Relaxed structures: Ca3Al2P4

In Ca3Al2P4, one Al atom in 8 was replaced by Zn, Ga or Pb. All runs used one cell of 36 atoms, in which the atoms and the lattice relaxed.

Ca3Al2P4 (C2/c), relaxed in HSE06:
{"group": "C2/c", "cell": {"a": 12.631, "b": 9.825, "c": 6.455, "beta": 90.42}, "sites": [["Al", "8f", 0.2037, 0.1238, 0.5889], ["Ca", "4e", 0, 0.0988, 0.25], ["Ca", "8f", 0.1208, 0.3709, 0.9714], ["P", "8f", 0.1137, 0.328, 0.4768], ["P", "8f", 0.1559, 0.0859, 0.9359]]}

Zn substituting for Al in Ca3Al2P4 (C2/c), 1 in 8, relaxed in r2SCAN:
36
Lattice="0.0002 -9.8347 0.0123 -6.2711 4.9255 -6.4001 6.3959 4.9253 -6.436" pbc="T T T"
Ca 0.15 0.985 -11.185
Al -2.493 -1.209 -10.17
P 2.059 -0.86 -10.027
P 1.506 3.281 -9.8
Ca 1.619 6.2 -9.815
Ca -1.417 3.669 -9.457
P -1.347 6.632 -9.463
P -1.892 0.86 -9.207
Zn 2.681 1.229 -9.076
Ca 0.088 -0.951 -8.013
Al 3.822 -3.694 -6.974
Al -2.523 1.229 -6.968
P -4.284 -4.066 -6.795
P 2.034 0.832 -6.803
Ca 1.601 3.622 -6.667
P 1.506 -3.229 -6.563
P -4.837 1.705 -6.573
Ca -4.751 -1.264 -6.548
P 4.959 -1.69 -6.259
Ca 4.85 1.279 -6.317
P -1.375 3.234 -6.255
Ca -1.458 -3.63 -6.196
P -1.929 -0.836 -5.99
P 4.423 4.079 -6.018
Al 2.645 -1.219 -5.857
Al -3.689 3.702 -5.832
Ca 0.039 0.982 -4.799
Al -2.567 -1.243 -3.733
P 2.025 -0.833 -3.611
P 1.465 -6.609 -3.351
Ca 1.55 -3.639 -3.402
P -1.36 -3.211 -3.05
Ca -1.538 -6.156 -3.009
P -1.948 0.845 -2.791
Al 2.62 1.232 -2.647
Ca 0.018 -0.964 -1.608

Zn substituting for Al in Ca3Al2P4 (C2/c), 1 in 8, relaxed in PBEsol:
36
Lattice="-0.0003 -9.7734 0.0094 -6.1972 4.8928 -6.2865 6.3759 4.8931 -6.3755" pbc="T T T"
Ca 0.197 0.972 -11.035
Al -2.437 -1.208 -10.026
P 2.085 -0.866 -9.872
P 1.516 3.257 -9.68
Ca 1.648 6.154 -9.69
Ca -1.366 3.651 -9.32
P -1.274 6.58 -9.322
P -1.835 0.872 -9.099
Zn 2.705 1.228 -8.961
Ca 0.119 -0.942 -7.905
Al 3.819 -3.667 -6.902
Al -2.479 1.225 -6.864
P -4.231 -4.024 -6.667
P 2.045 0.847 -6.706
Ca 1.618 3.606 -6.581
P 1.5 -3.219 -6.494
P -4.796 1.685 -6.47
Ca -4.69 -1.249 -6.444
Ca 4.841 1.262 -6.251
P 4.972 -1.674 -6.189
P -1.317 3.22 -6.154
Ca -1.421 -3.618 -6.107
P 4.425 4.035 -5.978
P -1.884 -0.852 -5.924
Al 2.653 -1.216 -5.79
Al -3.635 3.673 -5.732
Ca 0.063 0.968 -4.739
Al -2.538 -1.246 -3.672
P 2.02 -0.852 -3.549
Ca 1.55 -3.626 -3.363
P 1.446 -6.561 -3.326
Ca -1.51 -6.114 -2.962
P -1.321 -3.204 -2.991
P -1.916 0.856 -2.772
Al 2.615 1.226 -2.623
Ca 0.026 -0.953 -1.587

Zn substituting for Al in Ca3Al2P4 (C2/c), 1 in 8, relaxed in HSE06:
36
Lattice="-0.0055 -9.844 0.0178 -6.2748 4.9302 -6.3931 6.4073 4.9373 -6.4306" pbc="T T T"
Ca 0.145 0.991 -11.172
Al -2.496 -1.204 -10.15
P 2.052 -0.86 -10.008
P 1.512 3.299 -9.794
Ca 1.631 6.21 -9.797
P -1.347 6.644 -9.453
Ca -1.421 3.677 -9.434
P -1.895 0.865 -9.192
Zn 2.695 1.249 -9.084
Ca 0.079 -0.952 -7.998
Al 3.826 -3.698 -6.96
Al -2.527 1.233 -6.954
P -4.29 -4.071 -6.784
P 2.04 0.826 -6.791
Ca 1.608 3.628 -6.652
P 1.51 -3.23 -6.553
P -4.84 1.717 -6.558
Ca -4.754 -1.263 -6.548
P 4.966 -1.692 -6.252
Ca 4.86 1.284 -6.291
Ca -1.465 -3.631 -6.184
P -1.377 3.237 -6.247
P -1.938 -0.834 -5.981
P 4.428 4.085 -6.012
Al 2.654 -1.225 -5.857
Al -3.686 3.711 -5.828
Ca 0.031 0.984 -4.791
Al -2.568 -1.237 -3.723
P 2.027 -0.824 -3.614
Ca 1.557 -3.637 -3.413
P 1.467 -6.615 -3.347
Ca -1.545 -6.161 -2.996
P -1.351 -3.207 -3.047
P -1.948 0.847 -2.784
Al 2.626 1.236 -2.651
Ca 0.019 -0.963 -1.604

Ga substituting for Al in Ca3Al2P4 (C2/c), 1 in 8, relaxed in r2SCAN:
36
Lattice="0.003 -9.8249 0.0059 -6.2705 4.9181 -6.457 6.3622 4.9144 -6.4638" pbc="T T T"
Ca 0.095 0.982 -11.294
Al -2.497 -1.212 -10.26
P 2.027 -0.856 -10.111
Ca 1.594 6.178 -9.853
P 1.503 3.229 -9.845
Ca -1.457 3.651 -9.509
P -1.367 6.607 -9.538
P -1.898 0.851 -9.274
Ga 2.628 1.198 -9.098
Ca 0.06 -0.962 -8.069
Al 3.801 -3.692 -7.031
Al -2.52 1.226 -7.034
P -4.292 -4.062 -6.866
P 2.024 0.844 -6.849
Ca 1.575 3.643 -6.656
P 1.486 -3.226 -6.61
Ca -4.744 -1.264 -6.638
P -4.831 1.694 -6.607
Ca -1.473 -3.635 -6.273
P 4.93 -1.684 -6.311
Ca 4.843 1.274 -6.286
P -1.387 3.232 -6.309
P -1.925 -0.836 -6.045
P 4.392 4.072 -6.049
Al 2.62 -1.225 -5.882
Al -3.698 3.701 -5.89
Ca 0.026 0.981 -4.84
Al -2.545 -1.212 -3.805
P 1.989 -0.841 -3.647
P 1.461 -6.598 -3.375
Ca 1.551 -3.646 -3.406
P -1.411 -3.214 -3.082
Ca -1.512 -6.168 -3.044
P -1.947 0.85 -2.814
Al 2.591 1.221 -2.657
Ca 0.011 -0.966 -1.612

Ga substituting for Al in Ca3Al2P4 (C2/c), 1 in 8, relaxed in PBEsol:
36
Lattice="0.0034 -9.7661 0.0051 -6.1979 4.8885 -6.3512 6.3399 4.8842 -6.4081" pbc="T T T"
Ca 0.139 0.972 -11.154
Al -2.44 -1.211 -10.124
P 2.045 -0.866 -9.971
P 1.51 3.215 -9.736
Ca 1.621 6.132 -9.735
Ca -1.408 3.637 -9.386
P -1.298 6.558 -9.404
P -1.84 0.864 -9.173
Ga 2.647 1.198 -8.991
Ca 0.092 -0.953 -7.968
Al 3.798 -3.666 -6.961
Al -2.476 1.223 -6.938
P -4.24 -4.018 -6.742
P 2.031 0.857 -6.748
Ca 1.589 3.629 -6.575
P 1.481 -3.216 -6.542
Ca -4.682 -1.248 -6.536
P -4.789 1.676 -6.511
Ca -1.436 -3.622 -6.193
P 4.939 -1.666 -6.244
Ca 4.833 1.257 -6.23
P -1.331 3.221 -6.216
P -1.88 -0.85 -5.985
P 4.391 4.028 -6.013
Al 2.628 -1.223 -5.817
Al -3.645 3.675 -5.8
Ca 0.045 0.97 -4.781
Al -2.514 -1.211 -3.749
P 1.981 -0.855 -3.588
Ca 1.551 -3.632 -3.368
P 1.442 -6.551 -3.349
Ca -1.487 -6.123 -3.003
P -1.369 -3.204 -3.027
P -1.914 0.863 -2.793
Al 2.585 1.218 -2.633
Ca 0.017 -0.957 -1.592

Ga substituting for Al in Ca3Al2P4 (C2/c), 1 in 8, relaxed in HSE06:
36
Lattice="0.0028 -9.829 0.006 -6.2689 4.9202 -6.4522 6.3639 4.9166 -6.4622" pbc="T T T"
Ca 0.095 0.983 -11.291
Al -2.494 -1.21 -10.254
P 2.028 -0.856 -10.108
Ca 1.599 6.18 -9.853
P 1.507 3.232 -9.842
Ca -1.457 3.653 -9.499
P -1.367 6.612 -9.534
P -1.895 0.851 -9.268
Ga 2.632 1.201 -9.095
Ca 0.063 -0.963 -8.064
Al 3.801 -3.696 -7.028
Al -2.519 1.224 -7.029
P -4.291 -4.064 -6.862
P 2.027 0.845 -6.843
Ca 1.578 3.646 -6.652
P 1.489 -3.225 -6.605
Ca -4.74 -1.264 -6.637
P -4.828 1.697 -6.6
Ca -1.474 -3.637 -6.266
P 4.929 -1.687 -6.312
Ca 4.844 1.273 -6.275
P -1.387 3.231 -6.307
P -1.924 -0.836 -6.042
P 4.392 4.073 -6.047
Al 2.622 -1.223 -5.879
Al -3.697 3.704 -5.887
Ca 0.027 0.98 -4.837
Al -2.544 -1.21 -3.803
P 1.991 -0.841 -3.645
P 1.464 -6.603 -3.372
Ca 1.555 -3.648 -3.408
P -1.409 -3.213 -3.084
Ca -1.512 -6.171 -3.041
P -1.947 0.849 -2.811
Al 2.593 1.219 -2.657
Ca 0.011 -0.968 -1.612

Pb substituting for Al in Ca3Al2P4 (C2/c), 1 in 8, spin-polarized, relaxed in r2SCAN:
36
Lattice="0.0074 -9.8912 0.0689 -6.2604 4.995 -6.5954 6.3918 4.9861 -6.6468" pbc="T T T"
Ca 0.114 1.067 -11.596
Al -2.432 -1.141 -10.435
P 1.969 -0.934 -10.427
P 1.451 3.521 -10.396
Ca 1.618 6.265 -9.937
Ca -1.402 3.745 -9.676
P -1.348 6.739 -9.729
P -1.791 0.924 -9.463
Pb 2.637 1.354 -9.247
Ca 0.126 -0.904 -8.202
Al 3.82 -3.716 -7.169
Al -2.49 1.287 -7.223
P -4.284 -4.06 -6.989
P -4.819 1.748 -6.874
Ca -4.75 -1.219 -6.771
P 1.513 -3.238 -6.723
P 2.049 0.854 -6.714
P 4.929 -1.689 -6.486
Ca 1.562 3.691 -6.528
Ca -1.457 -3.599 -6.399
P -1.38 3.284 -6.427
P -1.906 -0.766 -6.232
Ca 4.924 1.282 -6.182
P 4.399 4.1 -6.206
Al -3.714 3.741 -6.079
Al 2.651 -1.268 -5.92
Ca -0.014 0.963 -4.868
Al -2.538 -1.119 -4.005
P 2.039 -0.838 -3.676
P 1.497 -6.617 -3.388
Ca 1.625 -3.634 -3.4
P -1.243 -3.112 -3.397
Ca -1.508 -6.186 -3.145
P -1.937 0.865 -2.838
Al 2.601 1.244 -2.708
Ca -0.013 -1.016 -1.667

Pb substituting for Al in Ca3Al2P4 (C2/c), 1 in 8, spin-polarized, relaxed in PBEsol:
36
Lattice="0.0095 -9.8272 0.0664 -6.1865 4.9633 -6.4782 6.3716 4.9512 -6.5835" pbc="T T T"
Ca 0.162 1.055 -11.438
Al -2.371 -1.143 -10.286
P 1.985 -0.93 -10.27
P 1.462 3.486 -10.253
Ca 1.652 6.216 -9.832
P -1.274 6.685 -9.575
Ca -1.354 3.728 -9.532
P -1.73 0.935 -9.347
Pb 2.673 1.351 -9.11
Ca 0.169 -0.895 -8.087
Al 3.819 -3.694 -7.087
Al -2.448 1.284 -7.117
P -4.233 -4.013 -6.86
Ca -4.686 -1.204 -6.672
P -4.774 1.729 -6.745
P 1.51 -3.23 -6.642
P 2.069 0.865 -6.589
Ca 1.577 3.67 -6.472
P 4.944 -1.673 -6.414
Ca -1.419 -3.585 -6.317
P -1.326 3.273 -6.323
P -1.864 -0.784 -6.166
P 4.397 4.047 -6.163
Ca 4.923 1.262 -6.114
Al -3.659 3.723 -5.975
Al 2.665 -1.274 -5.848
Ca -0.006 0.958 -4.803
Al -2.506 -1.121 -3.942
P 2.027 -0.847 -3.615
P 1.48 -6.564 -3.36
Ca 1.633 -3.622 -3.383
P -1.194 -3.099 -3.345
Ca -1.481 -6.132 -3.095
P -1.906 0.879 -2.808
Al 2.594 1.244 -2.687
Ca -0.008 -1.008 -1.644

Pb substituting for Al in Ca3Al2P4 (C2/c), 1 in 8, spin-polarized, relaxed in HSE06:
36
Lattice="0.0078 -9.8942 0.0668 -6.2594 4.9954 -6.5934 6.3882 4.9859 -6.6428" pbc="T T T"
Ca 0.107 1.067 -11.598
Al -2.432 -1.141 -10.431
P 1.969 -0.927 -10.423
P 1.447 3.519 -10.4
Ca 1.619 6.266 -9.946
Ca -1.404 3.745 -9.663
P -1.349 6.742 -9.725
P -1.792 0.922 -9.458
Pb 2.63 1.358 -9.248
Ca 0.126 -0.908 -8.199
Al 3.815 -3.722 -7.168
Al -2.49 1.283 -7.22
P -4.284 -4.064 -6.993
P -4.816 1.751 -6.87
Ca -4.747 -1.22 -6.775
P 1.512 -3.237 -6.719
P 2.055 0.857 -6.718
P 4.924 -1.695 -6.491
Ca 1.56 3.695 -6.513
Ca -1.462 -3.603 -6.392
P -1.381 3.281 -6.426
P -1.906 -0.769 -6.23
Ca 4.923 1.279 -6.174
P 4.395 4.1 -6.201
Al -3.714 3.745 -6.078
Al 2.651 -1.267 -5.919
Ca -0.012 0.957 -4.868
Al -2.541 -1.122 -4.004
P 2.04 -0.839 -3.676
P 1.498 -6.622 -3.385
Ca 1.626 -3.635 -3.397
P -1.253 -3.116 -3.391
Ca -1.51 -6.194 -3.139
P -1.937 0.86 -2.838
Al 2.601 1.241 -2.71
Ca -0.014 -1.018 -1.666
